Relaxed structures: Cu2SiS3

Films of Cu2SiS3 with (010) faces were cut to different thicknesses. Each has the bulk's composition, and bare surfaces. Indices refer to the conventional cell of the ordered crystal (Fdd2). The in-plane lattice was held at the bulk's, and all atoms relaxed.

Cu2SiS3 (Fdd2), relaxed in HSE06:
{"group": "Fdd2", "cell": {"a": 7.442, "b": 22.454, "c": 10.245}, "sites": [["Cu", "8a", 0, 0, 0.5071], ["Cu", "8a", 0, 0, 0.9999], ["Cu", "16b", 0.0078, 0.3283, 0.0063], ["S", "16b", 0.0042, 0.2588, 0.6219], ["S", "16b", 0.0115, 0.4144, 0.1285], ["S", "16b", 0.0157, 0.0866, 0.1346], ["Si", "16b", 0.0185, 0.1656, 0.004]]}

Cu2SiS3 (Fdd2), relaxed in PBEsol:
{"group": "Fdd2", "cell": {"a": 7.299, "b": 21.99, "c": 10.207}, "sites": [["Cu", "8a", 0, 0, 0.0019], ["Cu", "8a", 0, 0, 0.5059], ["Cu", "16b", 0.0049, 0.3296, 0.0051], ["S", "16b", 0.0032, 0.256, 0.6248], ["S", "16b", 0.0057, 0.415, 0.127], ["S", "16b", 0.0094, 0.0846, 0.1337], ["Si", "16b", 0.018, 0.1664, 0.0043]]}

Cu2SiS3 (Fdd2), relaxed in r2SCAN:
{"group": "Fdd2", "cell": {"a": 7.365, "b": 22.194, "c": 10.24}, "sites": [["Cu", "8a", 0, 0, 0.0017], ["Cu", "8a", 0, 0, 0.506], ["Cu", "16b", 0.0046, 0.3294, 0.0053], ["S", "16b", 0.0033, 0.2571, 0.6234], ["S", "16b", 0.0082, 0.4149, 0.1283], ["S", "16b", 0.0122, 0.0855, 0.1338], ["Si", "16b", 0.0182, 0.1662, 0.0042]]}

The (010) surface of Cu2SiS3 (Fdd2), 5.5 Å film, relaxed in HSE06:
12
Lattice="6.3316 0.0463 0 -1.9975 6.0085 0 0 0 16.7419" pbc="T T F"
S 5.102 0.779 6.295
S 1.077 3.955 6.295
Si 1.402 5.864 7.012
Cu -0.784 2.85 7.102
S 1.984 0.869 8.142
Cu 6.063 0.239 8.371
Cu 1.898 3.22 8.371
S 4.151 3.897 8.6
Cu 1.383 5.878 9.64
Si -0.765 2.837 9.73
S 5.242 0.974 10.447
S 0.937 3.76 10.447

The (010) surface of Cu2SiS3 (Fdd2), 5.5 Å film, relaxed in PBEsol:
12
Lattice="6.2745 -0.0032 0 -2.0259 5.9385 0 0 0 16.7419" pbc="T T F"
S 5.076 0.751 6.292
S 1.024 3.859 6.292
Cu -0.74 2.774 7.188
Si 1.385 5.741 7.153
S 1.92 0.869 8.223
Cu 5.934 0.24 8.371
Cu 1.784 3.211 8.371
S 4.045 3.837 8.519
Si -0.739 2.773 9.589
Cu 1.384 5.742 9.554
S 5.174 0.889 10.45
S 0.925 3.722 10.45

The (010) surface of Cu2SiS3 (Fdd2), 5.5 Å film, relaxed in r2SCAN:
12
Lattice="6.307 0.0143 0 -2.0198 5.9749 0 0 0 16.7419" pbc="T T F"
S 5.091 0.766 6.289
S 1.04 3.903 6.289
Si 1.404 5.789 7.102
Cu -0.753 2.804 7.198
S 1.949 0.869 8.162
Cu 5.983 0.246 8.371
Cu 1.819 3.227 8.371
S 4.093 3.864 8.58
Cu 1.391 5.798 9.544
Si -0.74 2.794 9.64
S 5.203 0.923 10.453
S 0.928 3.747 10.453

The (010) surface of Cu2SiS3 (Fdd2), 11.0 Å film, relaxed in HSE06:
24
Lattice="6.3316 0.0463 0 -1.9975 6.0085 0 0 0 22.2412" pbc="T T F"
S 5.132 0.769 6.17
S 1.148 3.918 6.263
Si 1.469 5.839 6.936
Cu -0.719 2.804 6.958
S 2.065 0.791 8.128
Cu 6.141 0.156 8.154
Cu 2.111 3.122 8.211
S 4.282 3.855 8.502
Cu 3.072 0.171 10.108
S 5.258 0.935 10.187
Si 5.149 3.023 10.213
S 0.913 3.775 10.259
Si 1.983 3 12.029
S 4.079 3.798 11.982
Cu 6.238 0.195 12.133
S 2.092 0.912 12.054
S 1.116 3.832 13.739
Cu 5.277 3.145 14.03
Cu 2.975 0.133 14.087
S 5.23 0.815 14.114
Cu 2.447 2.828 15.283
Si -1.697 5.816 15.305
S 4.314 3.941 15.978
S 1.966 0.746 16.072

The (010) surface of Cu2SiS3 (Fdd2), 11.0 Å film, relaxed in PBEsol:
24
Lattice="6.2745 -0.0032 0 -2.0259 5.9385 0 0 0 22.2412" pbc="T T F"
S 5.106 0.781 6.267
S 1.127 3.842 6.371
Cu -0.661 2.77 7.115
Si 1.474 5.739 7.182
Cu 5.969 0.078 8.228
S 1.945 0.782 8.212
Cu 2.006 3.064 8.314
S 4.174 3.751 8.499
Cu 3.102 0.124 10.02
Si 5.086 2.946 10.215
S 0.91 3.752 10.241
S 5.235 0.838 10.266
S 2.098 0.839 11.975
Si 1.948 2.948 12.027
S 4.047 3.751 12
Cu -0.035 0.126 12.221
S 1.037 3.753 13.743
Cu 5.143 3.062 13.927
Cu 2.831 0.08 14.013
S 5.082 0.78 14.029
Cu 2.476 2.768 15.126
Si -1.664 5.741 15.059
S 4.265 3.84 15.87
S 1.969 0.783 15.975

The (010) surface of Cu2SiS3 (Fdd2), 11.0 Å film, relaxed in r2SCAN:
24
Lattice="6.307 0.0143 0 -2.0198 5.9749 0 0 0 22.2412" pbc="T T F"
S 5.121 0.801 6.207
S 1.149 3.881 6.32
Cu -0.679 2.808 7.03
Si 1.483 5.792 7.068
Cu 6.006 0.092 8.17
S 1.998 0.772 8.169
Cu 2.046 3.08 8.267
S 4.228 3.786 8.499
Cu 3.089 0.138 10.057
S 5.25 0.879 10.229
Si 5.125 2.978 10.213
S 0.919 3.761 10.248
S 2.097 0.872 12.012
Si 1.972 2.97 12.028
S 4.072 3.768 11.993
Cu 6.243 0.145 12.184
S 1.074 3.779 13.742
Cu 5.199 3.088 13.974
Cu 2.853 0.085 14.071
S 5.151 0.779 14.072
Cu 2.474 2.815 15.211
Si -1.67 5.785 15.173
S 4.302 3.888 15.921
S 1.968 0.794 16.034

The (010) surface of Cu2SiS3 (Fdd2), 16.5 Å film, relaxed in HSE06:
36
Lattice="6.3316 0.0463 0 -1.9975 6.0085 0 0 0 27.7405" pbc="T T F"
S 5.153 0.763 6.112
S 1.174 3.906 6.216
Cu -0.696 2.796 6.909
Si 1.492 5.831 6.88
Cu 6.156 0.141 8.094
S 2.076 0.787 8.052
Cu 2.134 3.114 8.167
S 4.306 3.844 8.458
Cu 3.106 0.167 10.008
S 5.286 0.921 10.133
Si 5.18 3.008 10.164
S 0.938 3.768 10.222
S 2.107 0.89 11.95
S 4.101 3.784 11.937
Si 2.008 2.971 11.987
Cu 6.269 0.163 12.076
S 1.134 3.805 13.696
Cu 3.069 0.092 13.87
Cu 5.3 3.074 13.87
S 5.263 0.773 14.044
Cu 2.036 3.049 15.665
Si 0.002 0.168 15.753
S 2.004 0.746 15.791
S 4.241 3.98 15.803
S 5.235 0.971 17.519
Si -1.008 3.162 17.577
S 1.002 3.735 17.607
Cu 3.01 0.034 17.732
S 4.251 3.767 19.282
Cu 6.239 0.049 19.573
Cu 2.02 3.163 19.647
S 2.091 0.809 19.689
Cu -0.705 2.785 20.831
Si 1.463 5.79 20.86
S 5.18 0.703 21.524
S 1.109 3.912 21.628

The (010) surface of Cu2SiS3 (Fdd2), 16.5 Å film, relaxed in PBEsol:
36
Lattice="6.2745 -0.0032 0 -2.0259 5.9385 0 0 0 27.7405" pbc="T T F"
S 5.106 0.803 6.251
S 1.156 3.838 6.394
Cu -0.646 2.78 7.126
Si 1.493 5.744 7.187
Cu 5.982 0.072 8.192
S 1.951 0.779 8.204
Cu 2.025 3.054 8.341
S 4.192 3.755 8.518
Cu 3.108 0.118 10.005
S 5.239 0.835 10.227
Si 5.115 2.943 10.226
S 0.94 3.741 10.274
S 2.116 0.806 11.974
S 4.078 3.735 12.029
Cu -0.018 0.088 12.095
Si 1.981 2.906 12.05
S 1.08 3.738 13.766
Cu 3.06 0.054 13.87
Cu 5.22 2.996 13.87
S 5.209 0.737 13.974
Cu 2.035 2.956 15.646
Si 0.012 0.155 15.69
S 4.152 3.839 15.712
S 2.044 0.705 15.767
S 5.161 0.868 17.466
Si -1.039 3.115 17.514
S 0.997 3.677 17.513
Cu 0.988 5.926 17.736
S 4.169 3.724 19.222
Cu 6.161 0.063 19.4
S 2.016 0.87 19.537
Cu 1.959 3.22 19.549
Cu -0.715 2.683 20.615
Si 1.417 5.637 20.553
S 5.139 0.633 21.346
S 0.984 3.814 21.489

The (010) surface of Cu2SiS3 (Fdd2), 16.5 Å film, relaxed in r2SCAN:
36
Lattice="6.307 0.0143 0 -2.0198 5.9749 0 0 0 27.7405" pbc="T T F"
S 5.124 0.811 6.175
S 1.173 3.874 6.315
Cu -0.663 2.81 7.015
Si 1.502 5.79 7.055
Cu 6.009 0.078 8.125
S 1.997 0.766 8.132
Cu 2.062 3.068 8.264
S 4.244 3.78 8.492
Cu 3.107 0.13 9.998
S 5.263 0.87 10.188
Si 5.153 2.967 10.198
S 0.944 3.749 10.251
S 2.113 0.842 11.966
Si 1.997 2.932 12.026
S 4.097 3.753 11.989
Cu 6.271 0.1 12.082
S 1.107 3.763 13.737
Cu 3.074 0.064 13.87
Cu 5.257 3.031 13.87
S 5.245 0.748 14.003
Si 0.012 0.159 15.714
Cu 2.051 3.001 15.658
S 2.028 0.723 15.774
S 4.199 3.896 15.751
S 5.207 0.907 17.49
Si -1.024 3.135 17.543
S 0.997 3.707 17.552
Cu 3.022 0.011 17.742
S 4.221 3.748 19.249
Cu 6.211 0.068 19.477
S 2.062 0.857 19.608
Cu 1.987 3.257 19.616
Cu -0.73 2.717 20.725
Si 1.434 5.696 20.685
S 5.162 0.65 21.426
S 1.008 3.858 21.566
